Trigonal InVNAs from first principles

This crystal was derived from InGaNP (P3m1; itself made from GaN by substitution) by replacing P by As, then replacing Ga by V.

Structure relaxed by PBE in the program Quantum ESPRESSO. Also run on that structure: the hybrid HSE06 (VASP). Relaxed separately: the machine-learned potential PET-OMat-S.

Computing times, on virtual CPUs of a shared server
Method | k-points | One run
PBE (Quantum ESPRESSO) | 11×11×6 | 2.7 min on 8 CPUs
r2SCAN (VASP) | 11×11×6 | not given
HSE06 (VASP) | 6×6×3 | not given
PET-OMat-S | n/a | under 1 s on 1 CPU
One run is the wall time to compute the 4-atom cell from scratch, at fixed geometry with those k-points, plus any analysis of its bands, orbitals and charges, which differs between methods.

The cell's proportions changed by 51% as it relaxed. A machine-learned potential finds that this structure, once disturbed, distorts and gains at least 140 meV per atom. The density of states is a broadened average over interpolated bands, and can be 20% or more from the value at the Fermi level itself. The spins were started parallel, and another order may lie lower.

data_InVNAs
_symmetry_space_group_name_H-M 'P3m1'
_symmetry_Int_Tables_number 156
_cell_length_a 3.179
_cell_length_b 3.179
_cell_length_c 8.526
_cell_angle_alpha 90
_cell_angle_beta 90
_cell_angle_gamma 120
loop_
_atom_site_label
_atom_site_fract_x
_atom_site_fract_y
_atom_site_fract_z
N1 0.3333 0.6667 0.5727
As1 0 0 0.24
V1 0 0 0.5271
In1 0.3333 0.6667 0.9101

Property | Method and value
Formation energy (eV/atom) | PBE gives −0.212, PET-OMat-S gives −0.199
Spin moment per atom (μB) | PBE gives 0.27, HSE06 gives 0.33
Volume per atom (Å³) | PBE gives 18.66, PET-OMat-S gives 17.99
Density of states at E_F (states/eV per atom) | PBE gives 0.51

It has no band gap in PBE. LDA in the program VASP disagrees on the density of states at E_F, giving 0.85 states/eV per atom. All-electron LDA in the program FLEUR disagrees on the density of states at E_F, giving 0.73 states/eV per atom.

At 0 K, PET-OMat-S finds it unstable, with imaginary vibration at the zone centre (down to 49i cm⁻¹).